Computed properties of B7N6As (I-4m2)

B7N6As was modelled from B7N6P (I-4m2; itself made from BN by substitution) by replacing P by As.

Method
We optimised the atoms and lattice with plane-wave PBEsol in VASP, keeping the symmetry. For comparison we relaxed it with the machine-learned potential SevenNet-l3i5.

Computing times, on virtual CPUs of a shared server
Method | k-points | One run
PBEsol (VASP) | 11×11×11 | 4.3 min on 2 CPUs
SevenNet-l3i5 | n/a | 1.7 s on 1 CPU
One run is the wall time to compute the 14-atom cell from scratch, at fixed geometry with those k-points, plus any analysis of its bands, orbitals and charges, which differs between methods.

An atom moved by 0.8 Å as the cell relaxed, so its bonds may not be those that it was built with. A machine-learned potential finds that this structure, once disturbed, distorts and gains at least 89 meV per atom. The density of states is a broadened average over interpolated bands, and can be 20% or more from the value at the Fermi level itself.

Structure
The crystal is tetragonal (I-4m2). Its primitive cell in fractional coordinates:
a, b, c = 2.54, 2.54, 15.539 Å; α, β, γ = 94.69°, 85.31°, 90°
B 0.9415 0.0585 0.1171
B 0.3829 0.6171 0.2341
B 0.8257 0.1743 0.3486
B 0.1743 0.8257 0.6514
B 0.6171 0.3829 0.7659
B 0.0585 0.9415 0.8829
B 0.5 0.5 0
N 0.4121 0.0879 0.1757
N 0.8534 0.6466 0.2932
N 0.6466 0.8534 0.7068
N 0.0879 0.4121 0.8243
N 0.5293 0.9707 0.9414
N 0.9707 0.5293 0.0586
As 0.25 0.25 0.5

Stability
At 0 K, SevenNet-l3i5 finds no imaginary vibration at the zone centre.

Properties
Property | PBEsol | SevenNet-l3i5
Formation energy (eV/atom) | −0.891 | −0.893
Volume per atom (Å³) | 7.11 | 6.79
Bulk modulus (GPa) | n/a | 296
Density of states within 0.4 eV of E_F (states/eV per atom) | 0.07 | n/a

It has no band gap in PBEsol.